Relaxed structures: NiCu5

Films of NiCu5 were cut with (100) or (110) faces. Each has the bulk's composition, and bare surfaces. Indices refer to the conventional cell of the ordered crystal (C2/m). On the cubic axes of the simpler crystal in which Ni and Cu aren't told apart, (100) is of the type {110} and (110) is of the type {311}. The in-plane lattice was held at the bulk's, and all atoms relaxed.

NiCu5 (C2/m), relaxed in PBE (GPAW):
{"group": "C2/m", "cell": {"a": 8.046, "b": 3.63, "c": 5.104, "beta": 107.99}, "sites": [["Cu", "2a", 0, 0, 0], ["Cu", "4i", 0.165, 0.5, 0.8307], ["Cu", "4i", 0.167, 0.5, 0.3351], ["Ni", "2c", 0, 0, 0.5]]}

NiCu5 (C2/m), relaxed in LDA (CP2K):
{"group": "C2/m", "cell": {"a": 7.83, "b": 3.53, "c": 4.968, "beta": 108.01}, "sites": [["Cu", "2a", 0, 0, 0], ["Cu", "4i", 0.1653, 0.5, 0.8311], ["Cu", "4i", 0.1669, 0.5, 0.3349], ["Ni", "2c", 0, 0, 0.5]]}

The (100) surface of NiCu5 (C2/m), 11.4 Å film, relaxed in PBE (GPAW):
18
Lattice="3.6299 0 0 0 5.1044 0 0 0 23.1689" pbc="T T F"
Cu 0 0.053 6.549
Cu 0 2.563 6.55
Ni 1.815 1.309 7.731
Cu 1.815 3.864 7.693
Cu 0 0.049 9.037
Cu 0 2.587 9.025
Cu 1.815 1.32 10.307
Cu 1.815 3.891 10.309
Ni 0 0.065 11.584
Cu 0 2.617 11.584
Cu 1.815 1.344 12.859
Cu 1.815 3.914 12.861
Cu 0 0.081 14.132
Cu 0 2.647 14.144
Ni 1.815 3.925 15.438
Cu 1.815 1.371 15.476
Cu 0 0.077 16.62
Cu 0 2.671 16.619

The (100) surface of NiCu5 (C2/m), 11.4 Å film, relaxed in LDA (CP2K):
18
Lattice="3.5303 0 0 0 4.968 0 0 0 23.1689" pbc="T T F"
Cu 0 0.049 6.69
Cu 0 2.496 6.692
Ni 1.765 1.273 7.84
Cu 1.765 3.76 7.805
Cu 0 0.046 9.11
Cu 0 2.519 9.1
Cu 1.765 1.285 10.344
Cu 1.765 3.784 10.344
Ni 0 0.063 11.584
Cu 0 2.547 11.584
Cu 1.765 1.31 12.825
Cu 1.765 3.809 12.825
Cu 0 0.08 14.059
Cu 0 2.575 14.068
Ni 1.765 3.822 15.329
Cu 1.765 1.334 15.363
Cu 0 0.078 16.479
Cu 0 2.598 16.477

The (110) surface of NiCu5 (C2/m), 9.8 Å film, relaxed in PBE (GPAW):
18
Lattice="5.1044 0.0006 0 -1.2431 4.2348 0 0 0 21.7213" pbc="T T F"
Cu 0.029 3.913 6.586
Cu 2.567 3.854 6.589
Cu -0.017 1.584 7.504
Ni 2.552 1.547 7.591
Cu 1.297 3.464 8.685
Cu 3.832 3.464 8.683
Cu 1.269 1.185 9.754
Cu 3.813 1.174 9.767
Cu 0 3.111 10.861
Ni 2.553 3.111 10.861
Cu -0.025 0.802 11.968
Cu 2.535 0.814 11.955
Cu 1.273 2.759 13.038
Cu 3.808 2.759 13.036
Ni 3.796 0.44 14.13
Cu 1.261 0.403 14.217
Cu -0.028 2.309 15.135
Cu 2.538 2.369 15.133

The (110) surface of NiCu5 (C2/m), 9.8 Å film, relaxed in LDA (CP2K):
18
Lattice="4.968 -0.0002 0 -1.2106 4.1205 0 0 0 21.7213" pbc="T T F"
Cu 0.028 3.806 6.707
Cu 2.501 3.75 6.712
Cu -0.014 1.545 7.6
Ni 2.486 1.51 7.682
Cu 1.262 3.373 8.749
Cu 3.733 3.375 8.747
Cu 3.713 1.144 9.797
Cu 1.233 1.152 9.785
Cu 0 3.027 10.861
Ni 2.484 3.027 10.861
Cu -0.023 0.781 11.936
Cu 2.465 0.789 11.924
Cu 1.235 2.678 12.975
Cu 3.706 2.681 12.972
Ni 3.693 0.423 14.039
Cu 1.225 0.389 14.121
Cu -0.029 2.248 15.014
Cu 2.467 2.303 15.009
